Crystal record: BaEuZn4Si3Ge (Amm2)

BaEuZn4Si3Ge was built from EuZn2Si2 (I4/mmm) by replacing 25% of the Si by Ge in an ordered pattern, then making a 1 + 1 superlattice of Eu and Ba (100) planes ({110} on the underlying tetragonal axes).

How was it computed?
Structure relaxed by PBEsol in our DFT code. Relaxed separately: the hybrid HSE06 (our DFT code) and the machine-learned potential MACE-MPA-0.

Computing times, on virtual CPUs of a shared AMD EPYC server
Method | k-points | One run
PBEsol (our DFT code) | 5×6×6 | 2.1 min on 1 CPU
r2SCAN (our DFT code) | 5×6×6 | 2 min on 1 CPU
MGGAC (VASP) | 5×6×6 | not given
HSE06 (our DFT code) | 5×6×6 | 94 s on 12 CPUs
MACE-MPA-0 | n/a | under 1 s on 1 CPU
One run is the wall time to compute the 10-atom cell from scratch, at fixed geometry with those k-points, plus any analysis of its bands, orbitals and charges, which differs between methods.

PBEsol: Without U the 4f levels lie too near the Fermi level. HSE06: An open 4f shell can settle in one of several states, which need not be the lowest. HSE06 tends to make a metal's bands too wide and its moments too large, so a GGA is often nearer to measurement. Bulk BaEuZn4Si3Ge (1 + 1 superlattice) was computed with parallel spins. At its relaxed geometry under PBEsol, the lower of two antiparallel starts ends within 15 meV per magnetic atom, so the true order is left open.

What does the calculation predict?
Property | Method and value
Formation energy (eV/atom) | PBEsol gives −0.389, HSE06 gives −0.353, MACE-MPA-0 gives −0.335
Spin moment per atom (μB) | PBEsol gives 0.69, HSE06 gives 0.70
Volume per atom (Å³) | PBEsol gives 18.98, HSE06 gives 20.06, MACE-MPA-0 gives 20.27
Bulk modulus (GPa) | MACE-MPA-0 gives 56

It has no band gap in PBEsol. It has none in HSE06 either.

What is known of its stability?
At 0 K, MACE-MPA-0 finds no imaginary vibration in a supercell of 80 atoms.

Where are the atoms?
The crystal is orthorhombic (Amm2). Its primitive cell in fractional coordinates:
a, b, c = 6.133, 6.126, 5.907 Å; α, β, γ = 121.23°, 90°, 90°
Ge 0 0.3798 0.7595
Si 0.5 0.8847 0.7694
Si 0.5 0.1209 0.2419
Si 0 0.6223 0.2447
Zn 0.2585 0.9919 0.4974
Zn 0.7415 0.5055 0.4974
Zn 0.2585 0.5055 0.4974
Zn 0.7415 0.9919 0.4974
Ba 0 0.002 0.0041
Eu 0.5 0.4955 0.9909